Computed properties of Hf2Zr2WC5 (R-3m)

The starting structure is that of Zr4WC5 (R-3m), with 1/2 of the Zr replaced by Hf in one ordered arrangement.

Method
VASP relaxed the cell in PBEsol, with PBE PAW potentials (C, Zr_sv, Hf_pv, W_sv), a 520 eV cutoff, Gaussian smearing of 0.1 eV. A copy was also relaxed with the machine-learned potential PET-OMAD-S.

Computing times, on virtual CPUs of a shared server
Method | k-points | One run
PBEsol (VASP) | 12×12×12 | 3.7 min on 4 CPUs
r2SCAN (VASP) | 12×12×12 | 7.4 min on 8 CPUs
PET-OMAD-S | n/a | under 1 s on 1 CPU
One run is the wall time to compute the 10-atom cell from scratch, at fixed geometry with those k-points, plus any analysis of its bands, orbitals and charges, which differs between methods.

The density of states is a broadened average over interpolated bands, and can be 20% or more from the value at the Fermi level itself. The formation energy's elemental references include diamond-cubic C.

Structure
The crystal is trigonal, R-3m (No. 166, hexagonal axes), with a = 3.230 Å, c = 39.657 Å. Its sites are C 6c (0, 0, 0.4027), 3a (0, 0, 0), 6c (0, 0, 0.1967); Zr 6c (0, 0, 0.2990); Hf 6c (0, 0, 0.1024); W 3b (0, 0, 1/2).

Properties
Formation energy (eV/atom): PBEsol gives −0.781, PET-OMAD-S gives −0.782
Bulk modulus (GPa): PET-OMAD-S gives 249
Density of states within 0.4 eV of E_F (states/eV per atom): PBEsol gives 0.23

Stability
At 0 K, PET-OMAD-S finds it unstable, with imaginary vibration in a supercell of 40 atoms (down to 74i cm⁻¹).